Computed properties of Sn6SiO8 (F-43m)

The starting structure is a calculated one from the Open Quantum Materials Database.

r2SCAN: meta-GGA DFT (our DFT code), gave the structure
PBEsol: plane-wave DFT (our DFT code), relaxed for itself
SevenNet-0: machine-learned potential, relaxed for itself

Computing times, on virtual CPUs of a shared AMD EPYC server
Method | k-points | One run
r2SCAN (our DFT code) | 4×4×4 | 41 s on 1 CPU
r2SCAN (GPAW) | 4×4×4 | not given
PBEsol (our DFT code) | 4×4×4 | 49 s on 1 CPU
r2SCAN+rVV10 (VASP) | 4×4×4 | not given
OFR2 (VASP) | 4×4×4 | not given
DD-r2SCANH (VASP) | 2×2×2 | not given
HSE06 (VASP) | 2×2×2 | not given
SevenNet-0 | n/a | under 1 s on 1 CPU
One run is the wall time to compute the 15-atom cell from scratch, at fixed geometry with those k-points, plus any analysis of its bands, orbitals and charges, which differs between methods. One run of DD-r2SCANH (VASP) leaves out the run for its permittivity.

data_Sn6SiO8
_symmetry_space_group_name_H-M 'F-43m'
_symmetry_Int_Tables_number 216
_cell_length_a 10.359
_cell_length_b 10.359
_cell_length_c 10.359
_cell_angle_alpha 90
_cell_angle_beta 90
_cell_angle_gamma 90
loop_
_atom_site_label
_atom_site_fract_x
_atom_site_fract_y
_atom_site_fract_z
O1 0.1579 0.1579 0.8421
O2 0.1036 0.1036 0.1036
Si1 0.25 0.25 0.75
Sn1 0 0 0.2411

Si has 4 O at 1.65 Å; Sn has 4 O at 2.08 to 2.47 Å.

At 0 K, PBEsol finds it unstable, with imaginary vibration at the zone centre (down to 55i cm⁻¹).

Method | Formation energy (eV/atom) | Bulk modulus (GPa) | Shear modulus (GPa)
r2SCAN | −1.672 | n/a | n/a
PBEsol | −1.615 | 42 | 21
SevenNet-0 | −1.625 | 25 | 13